Relaxed structures: GaB5P6

In GaB5P6, one B atom in 10 (site 3 of 5) was replaced by Si, Ge or Hg. All runs used one cell of 24 atoms, in which the atoms and the lattice relaxed.

GaB5P6 (P1), relaxed in r2SCAN:
24
Lattice="0.0066 -3.281 5.4838 -0.0069 -3.281 -5.4838 8.6366 1.6409 0.0107" pbc="T T T"
P 6.682 -1.64 -4.752
Ga 0.931 -1.64 -2.778
B 3.934 -3.281 -2.732
B 6.621 -1.641 -2.714
P 2.172 -3.28 -1.957
P 7.454 -3.281 -1.982
P 4.809 -1.64 -2.039
P 7.454 0 -1.982
B 4.798 -4.921 0.015
B 1.976 -3.281 -0.021
B 7.613 -3.281 0.01
B 4.798 -1.64 0.015
B 1.976 0 -0.021
B 7.613 0 0.01
P 0.948 -4.921 0.469
P 0.948 -1.64 0.469
P 3.856 -3.281 0.723
P 6.689 -1.64 0.731
P 3.857 0 0.723
Ga 0.938 -1.64 2.706
B 3.941 -3.281 2.752
B 6.628 -1.641 2.77
P 4.816 -1.64 3.444
P 2.179 -3.28 3.527

GaB5P6 (started in P1), relaxed in PBEsol (doubtful: it relaxed to a cell whose proportions differ from the given one's by over 8%):
{"group": "Cm", "cell": {"a": 17.216, "b": 3.264, "c": 5.458, "beta": 90.12}, "sites": [["B", "2a", 0.0593, 0.5, 0.0006], ["B", "2a", 0.1165, 0, 0.503], ["B", "2a", 0.2222, 0, 0.0014], ["B", "2a", 0.2717, 0.5, 0.5002], ["B", "2a", 0.3855, 0.5, 0.9969], ["Ga", "2a", 0.4463, 0, 0.4931], ["P", "2a", 0.0688, 0.5, 0.6375], ["P", "2a", 0.1129, 0, 0.1322], ["P", "2a", 0.2214, 0, 0.6272], ["P", "2a", 0.2767, 0.5, 0.1311], ["P", "2a", 0.3735, 0.5, 0.6434], ["P", "2a", 0.4453, 0, 0.0834]]}

GaB5P6 (P1), relaxed in HSE06:
24
Lattice="0.0064 -3.2733 5.4689 -0.0061 -3.2733 -5.4689 8.6242 1.6363 0.0098" pbc="T T T"
P 6.672 -1.637 -4.739
Ga 0.928 -1.638 -2.769
B 3.934 -3.274 -2.726
B 6.61 -1.636 -2.708
P 7.436 -3.273 -1.975
P 4.802 -1.637 -2.035
P 7.436 0 -1.975
P 2.178 -3.274 -1.949
B 4.791 -4.91 0.014
B 1.976 -3.274 -0.018
B 7.601 -3.273 0.011
B 4.791 -1.637 0.014
B 1.976 0 -0.018
B 7.6 0 0.011
P 0.947 -4.91 0.459
P 0.946 -1.637 0.459
P 3.852 -3.273 0.721
P 6.678 -1.637 0.729
P 3.852 0 0.721
B 3.94 -3.274 2.743
Ga 0.934 -1.638 2.7
B 6.616 -1.636 2.761
P 4.808 -1.637 3.434
P 2.184 -3.274 3.519

Si substituting for B (site 3 of 5) in GaB5P6 (P1), 1 in 10, relaxed in r2SCAN:
24
Lattice="0.0096 -3.3116 5.4776 -0.0018 -3.3112 -5.4775 8.8841 1.6451 0.0087" pbc="T T T"
P 6.829 -1.673 -4.747
B 4.118 -3.318 -2.767
B 6.806 -1.662 -2.71
Ga 0.933 -1.646 -2.737
P 2.306 -3.316 -2.135
P 7.65 -3.318 -1.983
P 4.982 -1.67 -2.025
P 7.651 -0.003 -1.987
B 4.975 -4.988 0.014
Si 2.047 -3.312 0.016
B 7.742 -3.34 0.01
B 4.993 -1.648 0.016
B 2.047 -0.004 -0.032
B 7.764 0.018 0.007
P 0.842 -5.103 0.479
P 0.845 -1.523 0.485
P 6.879 -1.651 0.729
P 3.986 -0.009 0.695
P 4.162 -3.316 0.785
Ga 0.936 -1.678 2.749
B 4.11 -3.318 2.797
B 6.817 -1.661 2.762
P 4.989 -1.654 3.448
P 2.282 -3.317 3.497

Si substituting for B (site 3 of 5) in GaB5P6 (P1), 1 in 10, relaxed in PBEsol (doubtful: it relaxed to a cell whose proportions differ from the given one's by over 8%):
24
Lattice="0.0052 -3.2965 5.4463 -0.0053 -3.297 -5.4468 8.8566 1.6484 0.0081" pbc="T T T"
P 6.8 -1.66 -4.72
B 4.112 -3.296 -2.757
Ga 0.925 -1.634 -2.72
B 6.783 -1.648 -2.698
P 2.309 -3.298 -2.127
P 7.61 -3.298 -1.972
P 4.966 -1.656 -2.012
P 7.618 0.002 -1.975
B 4.948 -4.959 0.011
Si 2.036 -3.298 0.027
B 7.706 -3.321 0.011
B 4.974 -1.631 0.013
B 2.041 -0.002 -0.028
B 7.737 0.025 0.009
P 0.819 -5.09 0.466
P 0.83 -1.505 0.475
P 6.855 -1.636 0.725
P 3.972 -0.001 0.688
P 4.157 -3.292 0.784
Ga 0.926 -1.666 2.738
B 6.794 -1.648 2.743
B 4.102 -3.296 2.78
P 4.972 -1.638 3.429
P 2.283 -3.299 3.476

Si substituting for B (site 3 of 5) in GaB5P6 (P1), 1 in 10, relaxed in HSE06:
24
Lattice="-0.0051 -3.2976 5.4539 -0.0203 -3.3072 -5.4598 8.8808 1.6852 0.0133" pbc="T T T"
P 6.808 -1.645 -4.726
B 4.1 -3.282 -2.761
Ga 0.924 -1.63 -2.74
B 6.784 -1.632 -2.698
P 2.295 -3.298 -2.124
P 7.601 -3.289 -1.975
P 4.968 -1.64 -2.017
P 7.64 0.018 -1.975
B 4.943 -4.943 0.012
Si 2.033 -3.296 0.028
B 7.696 -3.309 0.007
B 4.981 -1.611 0.013
B 2.045 0.005 -0.033
B 7.763 0.048 0.012
P 0.805 -5.083 0.451
P 0.838 -1.501 0.485
P 6.862 -1.618 0.725
P 3.978 0.022 0.692
P 4.155 -3.268 0.784
B 4.098 -3.278 2.785
Ga 0.919 -1.656 2.755
B 6.799 -1.631 2.75
P 4.976 -1.618 3.436
P 2.274 -3.298 3.477

Ge substituting for B (site 3 of 5) in GaB5P6 (P1), 1 in 10, relaxed in r2SCAN:
24
Lattice="0.0127 -3.3272 5.489 -0.0078 -3.3279 -5.4893 8.9028 1.6572 0.016" pbc="T T T"
P 6.833 -1.684 -4.752
B 4.122 -3.332 -2.773
Ga 0.927 -1.654 -2.746
B 6.817 -1.669 -2.709
P 2.298 -3.33 -2.179
P 7.661 -3.333 -1.982
P 4.994 -1.68 -2.02
P 7.664 0 -1.986
B 4.989 -5.008 0.023
B 7.75 -3.364 0.012
Ge 2.053 -3.327 0.042
B 5.017 -1.655 0.023
B 2.025 -0.003 -0.042
B 7.782 0.029 0.009
P 0.806 -5.169 0.489
P 0.813 -1.487 0.497
P 6.9 -1.654 0.735
P 3.995 -0.007 0.695
P 4.244 -3.328 0.811
B 4.137 -3.332 2.817
Ga 0.935 -1.68 2.752
B 6.834 -1.666 2.772
P 2.282 -3.331 3.49
P 5.004 -1.655 3.464

Ge substituting for B (site 3 of 5) in GaB5P6 (P1), 1 in 10, relaxed in PBEsol (doubtful: it relaxed to a cell whose proportions differ from the given one's by over 8%):
24
Lattice="0.01 -3.3115 5.458 -0.0083 -3.3122 -5.4584 8.8739 1.6537 0.0141" pbc="T T T"
P 6.806 -1.675 -4.725
B 4.119 -3.314 -2.764
B 6.796 -1.658 -2.699
Ga 0.921 -1.641 -2.727
P 2.303 -3.312 -2.175
P 7.624 -3.316 -1.971
P 4.979 -1.67 -2.009
P 7.63 0.002 -1.975
B 4.965 -4.983 0.018
B 7.714 -3.347 0.013
B 4.998 -1.641 0.02
B 2.025 -0.003 -0.036
B 7.753 0.031 0.009
Ge 2.044 -3.313 0.05
P 0.788 -5.156 0.479
P 0.801 -1.469 0.489
P 6.875 -1.643 0.73
P 3.981 -0.003 0.687
P 4.237 -3.308 0.809
Ga 0.926 -1.671 2.744
B 4.13 -3.313 2.8
B 6.811 -1.656 2.752
P 4.988 -1.643 3.444
P 2.287 -3.313 3.473

Ge substituting for B (site 3 of 5) in GaB5P6 (P1), 1 in 10, relaxed in HSE06:
24
Lattice="0.0043 -3.3194 5.4689 -0.0175 -3.3254 -5.4724 8.8871 1.6789 0.0178" pbc="T T T"
P 6.81 -1.669 -4.734
B 4.109 -3.313 -2.767
B 6.795 -1.653 -2.7
Ga 0.92 -1.648 -2.743
P 2.294 -3.32 -2.167
P 7.619 -3.318 -1.975
P 4.977 -1.664 -2.015
P 7.642 0.011 -1.976
B 4.963 -4.984 0.02
B 7.71 -3.348 0.01
B 5 -1.634 0.021
B 2.024 0.002 -0.043
B 7.766 0.045 0.012
Ge 2.041 -3.315 0.054
P 0.785 -5.161 0.47
P 0.807 -1.469 0.494
P 6.88 -1.636 0.731
P 3.985 0.01 0.691
P 4.236 -3.302 0.81
B 4.127 -3.31 2.806
Ga 0.925 -1.667 2.754
B 6.814 -1.65 2.761
P 2.277 -3.321 3.472
P 4.989 -1.636 3.452

Hg substituting for B (site 3 of 5) in GaB5P6 (P1), 1 in 10, relaxed in r2SCAN:
24
Lattice="0.0175 -3.304 5.5626 -0.022 -3.3091 -5.5657 8.9886 1.6593 0.0313" pbc="T T T"
P 6.838 -1.684 -4.817
B 4.162 -3.301 -2.843
Ga 0.939 -1.667 -2.806
B 6.879 -1.657 -2.743
P 2.352 -3.308 -2.249
P 7.745 -3.31 -1.998
P 5.052 -1.669 -2.024
P 7.747 0.008 -2.003
B 2.045 -0.006 -0.093
B 5.023 -4.959 0.04
B 7.786 -3.37 0.006
B 5.093 -1.639 0.045
B 7.834 0.066 0.002
Hg 2.071 -3.312 0.117
P 0.689 -5.251 0.535
P 0.714 -1.359 0.54
P 4.055 0.004 0.7
P 6.987 -1.621 0.751
P 4.32 -3.286 0.879
Ga 0.961 -1.64 2.763
B 6.913 -1.642 2.813
B 4.209 -3.299 2.878
P 2.324 -3.307 3.539
P 5.068 -1.625 3.531

Hg substituting for B (site 3 of 5) in GaB5P6 (P1), 1 in 10, relaxed in PBEsol (doubtful: it relaxed to a cell whose proportions differ from the given one's by over 8%):
24
Lattice="0.0171 -3.2841 5.53 -0.0226 -3.2886 -5.5327 8.9575 1.6506 0.0314" pbc="T T T"
P 6.806 -1.673 -4.788
B 4.16 -3.279 -2.831
Ga 0.933 -1.654 -2.787
B 6.858 -1.645 -2.735
P 2.359 -3.287 -2.225
P 7.709 -3.289 -1.986
P 5.039 -1.659 -2.012
P 7.711 0.009 -1.992
B 2.05 -0.006 -0.084
B 4.997 -4.929 0.034
B 7.747 -3.348 0.005
B 5.074 -1.625 0.04
B 7.8 0.066 0
Hg 2.054 -3.293 0.136
P 0.676 -5.231 0.525
P 0.704 -1.34 0.532
P 6.96 -1.61 0.746
P 4.037 0.005 0.693
P 4.308 -3.264 0.874
Ga 0.955 -1.632 2.751
B 6.889 -1.632 2.79
B 4.202 -3.278 2.86
P 2.336 -3.287 3.524
P 5.053 -1.612 3.511

Hg substituting for B (site 3 of 5) in GaB5P6 (P1), 1 in 10, relaxed in HSE06:
24
Lattice="0.0185 -3.2992 5.5389 -0.0228 -3.3026 -5.5409 8.9736 1.6562 0.0324" pbc="T T T"
P 6.824 -1.681 -4.793
B 4.159 -3.295 -2.829
Ga 0.935 -1.663 -2.789
B 6.866 -1.654 -2.732
P 2.352 -3.301 -2.233
P 7.723 -3.306 -1.988
P 5.043 -1.667 -2.015
P 7.724 0.01 -1.994
B 2.054 -0.006 -0.094
B 5.014 -4.951 0.04
B 7.768 -3.366 0.007
B 5.086 -1.636 0.044
B 7.816 0.067 0.002
Hg 2.065 -3.306 0.128
P 0.686 -5.252 0.529
P 0.71 -1.347 0.534
P 6.976 -1.619 0.747
P 4.048 0.004 0.695
P 4.317 -3.281 0.875
Ga 0.959 -1.638 2.756
B 6.899 -1.64 2.799
B 4.209 -3.294 2.867
P 2.333 -3.302 3.524
P 5.059 -1.622 3.516
